Relaxed structures: BaSrTi2O6

In BaSrTi2O6, every Sr atom was replaced by Mg, Ca or Pb. Each began in the structure of BaSrTi2O6, and the atoms and the lattice relaxed within its symmetry.

BaPbTi2O6 (R3m), relaxed in PBEsol (Quantum ESPRESSO):
{"group": "R3m", "cell": {"a": 5.597, "c": 13.812}, "sites": [["Ba", "3a", 0, 0, 0.4989], ["O", "9b", 0.0025, 0.5013, 0.5107], ["O", "9b", 0.1683, 0.3366, 0.3406], ["Pb", "3a", 0, 0, 0.9875], ["Ti", "3a", 0, 0, 0.2453], ["Ti", "3a", 0, 0, 0.7435]]}

BaCaTi2O6 (R3m), held on the lattice of BaSrTi2O6, relaxed in PBEsol (Quantum ESPRESSO):
{"group": "R3m", "cell": {"a": 5.568, "c": 13.674}, "sites": [["Ba", "3a", 0, 0, 0.5003], ["Ca", "3a", 0, 0, 0.0193], ["O", "9b", 0.0024, 0.5012, 0.9926], ["O", "9b", 0.1692, 0.3384, 0.8217], ["Ti", "3a", 0, 0, 0.2551], ["Ti", "3a", 0, 0, 0.7534]]}
